Relaxed structures: TiN

The amount of O in TiN was varied, by putting it in place of one N atom in cells of 32, 16 and 8 atoms. In each cell the atoms and the lattice relaxed.

O substituting for N in TiN (Fm-3m), 6.25% O, relaxed in PBE:
{"group": "Im-3m", "cell": {"a": 8.504}, "sites": [["N", "6b", 0, 0, 0.5], ["N", "24h", 0, 0.2489, 0.2489], ["O", "2a", 0, 0, 0], ["Ti", "8c", 0.25, 0.25, 0.25], ["Ti", "12d", 0, 0.25, 0.5], ["Ti", "12e", 0, 0, 0.2617]]}

O substituting for N in TiN (Fm-3m), 12.5% O, relaxed in PBE:
{"group": "Fm-3m", "cell": {"a": 8.513}, "sites": [["N", "4a", 0, 0, 0], ["N", "24d", 0, 0.25, 0.25], ["O", "4b", 0, 0, 0.5], ["Ti", "8c", 0.25, 0.25, 0.25], ["Ti", "24e", 0, 0, 0.2396]]}

O substituting for N in TiN (Fm-3m), 25% O, relaxed in PBE:
{"group": "Pm-3m", "cell": {"a": 4.255}, "sites": [["N", "3d", 0, 0, 0.5], ["O", "1b", 0.5, 0.5, 0.5], ["Ti", "1a", 0, 0, 0], ["Ti", "3c", 0, 0.5, 0.5]]}
